Tetragonal MgCd4Te5 from first principles

MgCd4Te5 was built from MgCd4Se5 (I-4m2; itself made from MgHg4Te5 by substitution) by replacing Se by Te.

Method
We optimised the atoms and lattice with plane-wave PBEsol in VASP, keeping the symmetry. We then ran r2SCAN (VASP) on the result. For comparison we relaxed it with the machine-learned potential PET-OMat-S.

Computing times, on virtual CPUs of a shared server
Method | k-points | One run
PBEsol (VASP) | 6×6×6 | 3.2 min on 2 CPUs
r2SCAN (VASP) | 6×6×6 | 35 min on 2 CPUs
PET-OMat-S | n/a | under 1 s on 1 CPU
One run is the wall time to compute the 10-atom cell from scratch, at fixed geometry with those k-points, plus any analysis of its bands, orbitals and charges, which differs between methods.

Spin-orbit coupling is left out of the properties listed below, though the crystal holds Te.

Structure
{"space_group": "I-4m2 (No. 119)", "abc_angstrom": [4.591, 4.591, 32.314], "angles": [90, 90, 90], "sites": [["Mg", "2b", 0, 0, 0.5], ["Te", "2c", 0, 0.5, 0.25], ["Te", "4f", 0.5, 0, 0.1495], ["Te", "4f", 0, 0.5, 0.0489], ["Cd", "4e", 0, 0, 0.0993], ["Cd", "4e", 0, 0, 0.3002]]}

Mg has 4 Te at 2.79 Å; Cd has 4 Te at 2.81 Å.

Stability
At 0 K, PET-OMat-S finds no imaginary vibration in a supercell of 40 atoms.

Properties
Property | Method and value
Band gap (eV) | PBEsol gives 0.93, r2SCAN gives 1.55
Formation energy (eV/atom) | PBEsol gives −0.466, PET-OMat-S gives −0.546
Volume per atom (Å³) | PBEsol gives 34.05, PET-OMat-S gives 35.99
Bulk modulus (GPa) | PET-OMat-S gives 34
Harmonic-mean electron mass (m_e) | PBEsol gives 0.081
Harmonic-mean hole mass (m_e) | PBEsol gives 0.20

In PBEsol the gap is direct; the valence edge is mainly Te p; the conduction edge is mainly Cd s and Te s. Local-orbital optB88-vdW in the program CP2K has no result, as it failed a test of convergence.